Computed properties of IrPdSi2 (P21/m)

IrPdSi2 was modelled from PtPdSi2 (P21/m; itself made from PtSi by substitution) by replacing Pt by Ir.

Method
The geometry is from PBEsol (VASP, 450 eV cutoff) under symmetry constraints. Values from the machine-learned potential SevenNet-l3i5 follow a separate relaxation.

Computing times, on virtual CPUs of a shared server
Method | k-points | One run
PBEsol (VASP) | 6×10×6 | 2.5 min on 2 CPUs
SCAN (VASP) | 6×10×6 | 12 min on 4 CPUs
SevenNet-l3i5 | n/a | under 1 s on 1 CPU
One run is the wall time to compute the 8-atom cell from scratch, at fixed geometry with those k-points, plus any analysis of its bands, orbitals and charges, which differs between methods.

The density of states is a broadened average over interpolated bands, and can be 20% or more from the value at the Fermi level itself.

Structure
Monoclinic, P21/m (No. 11), with a = 5.436 Å, b = 3.499 Å, c = 6.060 Å, β = 90.6°
Si 2e (0.334, 1/4, 0.076), 2e (0.805, 1/4, 0.420)
Pd 2e (0.004, 3/4, 0.197)
Ir 2e (0.496, 1/4, 0.699)

Properties
Property | Method and value
Formation energy (eV/atom) | PBEsol gives −0.717, SevenNet-l3i5 gives −0.630
Volume per atom (Å³) | PBEsol gives 14.41, SevenNet-l3i5 gives 14.91
Bulk modulus (GPa) | SevenNet-l3i5 gives 157
Density of states at E_F (states/eV per atom) | PBEsol gives 0.24

It has no band gap in PBEsol.

Stability
At 0 K, SevenNet-l3i5 finds no imaginary vibration in a supercell of 16 atoms.